Trigonal NaHgN3O6 from first principles

NaHgN3O6 was modelled from KCdN3O6 (R3) by replacing Cd by Hg, then replacing K by Na.

Method
VASP relaxed the cell in HSE06, with PBE PAW potentials (N, O, Na_pv, Hg), a 520 eV cutoff, Gaussian smearing of 0.02 eV, 25% exact exchange screened at 0.2 1/Å, and energies, forces and stresses corrected to twice the k-points along each axis by r2SCAN's change. A copy was also relaxed with r2SCAN (VASP).

Computing times, on virtual CPUs of a shared Intel Xeon server
Method | k-points | One run
HSE06 (VASP) | 3×3×3 | not given
r2SCAN (VASP) | 5×5×5 | not given
rSCAN (GPAW) | 5×5×5 | 7.1 min on 2 CPUs
SCAN0 (VASP) | 3×3×3 | not given
HSE06+BSE (VASP) | 6×6×6 | not given
One run is the wall time to compute the 11-atom cell from scratch, at fixed geometry with those k-points, plus any analysis of its bands, orbitals and charges, which differs between methods. Semilocal runs correct the energies, forces and stresses of HSE06 (VASP) for a coarse k-mesh, and a single run's time leaves them out. The time of a method with +BSE in its name includes its semilocal bands and screening, but not the run whose gap it borrows.

An atom moved by 0.8 Å as the cell relaxed, so its bonds may not be those that it was built with. Spin-orbit coupling is left out of the properties listed below, though the crystal holds Hg. The HSE06 k-mesh is coarse, which can put its gap about 0.05 eV off.

Structure
The crystal is trigonal (R3). Its primitive cell in fractional coordinates:
a, b, c = 5.524, 5.524, 5.524 Å; α, β, γ = 82.79°, 82.79°, 82.79°
N 0.4413 0.5949 0.9383
N 0.9383 0.4413 0.5949
N 0.5949 0.9383 0.4413
O 0.2399 0.6252 0.0594
O 0.0594 0.2399 0.6252
O 0.6252 0.0594 0.2399
O 0.5649 0.0524 0.6265
O 0.6265 0.5649 0.0524
O 0.0524 0.6265 0.5649
Na 0.8919 0.8919 0.8919
Hg 0.4883 0.4883 0.4883

Properties
Property | HSE06 | r2SCAN
Band gap (eV) | 2.35 | 1.37
Formation energy (eV/atom) | −0.402 | −0.467
Volume per atom (Å³) | 14.99 | 14.53

In HSE06 the gap is indirect. In VASP, PBEsol gives a band gap of 0.91 eV (while in Quantum ESPRESSO it gives 0.80 eV). SCAN0 typically makes a semiconductor's gap 0.7 eV too wide. The hybrid SCAN0 in the program VASP disagrees on the band gap, giving 3.35 eV. The machine-learned potential MACE-MPA-0 disagrees on the volume per atom, giving 16.35 Å³. Excitons were added by the Bethe-Salpeter equation (HSE06+BSE, in VASP), on r2SCAN bands moved rigidly to the gap of HSE06. In tests, such excitons' binding energies lay 10 to 90% above those of published calculations. The ions are held still. In a polar crystal their screening weakens the real binding, at times severalfold if it is well under 1 eV. In HSE06+BSE, the lowest direct exciton's binding energy is 1.50 eV. The binding energy counts from the smallest direct gap, and that exciton is dark or weak.

Stability
At 0 K, the machine-learned potential MACE-MPA-0 finds no imaginary vibration at the zone centre.